Crystal record: Fe5Al4Si (P4/mmm)

The starting structure is a calculated one from the Alexandria database (agm006112526).

Structure relaxed by PBEsol in a DFT program. Also run on that structure: the hybrid HSE06. Relaxed separately: the machine-learned potential SevenNet-0 and r2SCAN.

Computing times, on virtual CPUs of a shared AMD EPYC server
Method | k-points | One run
PBEsol | 11×11×2 | 45 s on 1 CPU
r2SCAN | 11×11×2 | 63 s on 1 CPU
HSE06 | 10×10×2 | 62 s on 6 CPUs
SevenNet-0 | n/a | under 1 s on 1 CPU
PBEsol+DMFT (w2dynamics) | 12×12×2 | not given
One run is the wall time to compute the 10-atom cell from scratch, at fixed geometry with those k-points, plus any analysis of its bands, orbitals and charges, which differs between methods. DMFT's k-points and times are for primitive cells, which can have fewer atoms, and one run covers its bands and all the iterations of its loop.

HSE06 tends to make a metal's bands too wide and its moments too large, so a GGA is often nearer to measurement. The density of states is a broadened average over interpolated bands, and can be 20% or more from the value at the Fermi level itself. The spins were started parallel, and another order may lie lower.

data_Fe5Al4Si
_symmetry_space_group_name_H-M 'P4/mmm'
_symmetry_Int_Tables_number 123
_cell_length_a 2.813
_cell_length_b 2.813
_cell_length_c 14.17
_cell_angle_alpha 90
_cell_angle_beta 90
_cell_angle_gamma 90
loop_
_atom_site_label
_atom_site_fract_x
_atom_site_fract_y
_atom_site_fract_z
Al1 0.5 0.5 0.1017
Al2 0.5 0.5 0.3043
Si1 0.5 0.5 0.5
Fe1 0 0 0
Fe2 0 0 0.2033
Fe3 0 0 0.4088

Property | Method and value
Formation energy (eV/atom) | PBEsol gives −0.431, SevenNet-0 gives −0.421
Spin moment per atom (μB) | PBEsol gives 0.25, HSE06 gives 0.28, r2SCAN gives 0.58
Volume per atom (Å³) | PBEsol gives 11.22, SevenNet-0 gives 11.58
Bulk modulus (GPa) | PBEsol gives 202, SevenNet-0 gives 182
Density of states at E_F (states/eV per atom) | PBEsol gives 1.01, HSE06 gives 0.14, r2SCAN gives 0.56
Shear modulus (GPa) | PBEsol gives 119, SevenNet-0 gives 67
Debye temperature from elasticity (K) | PBEsol gives 651, SevenNet-0 gives 495

It has no band gap in PBEsol, and the states at the Fermi level are mainly Fe d. It has none in HSE06 either. Dynamical mean-field theory (PBEsol+DMFT in w2dynamics; U = 6.6 eV and J = 0.82 eV on Fe d) describes the paramagnet at 600 K. Such results depend on U and J. The paramagnet is a Fermi liquid. It has a mass enhancement of 1.6 and no large unscreened d moment.

At 0 K, PBEsol finds no imaginary vibration at the zone centre.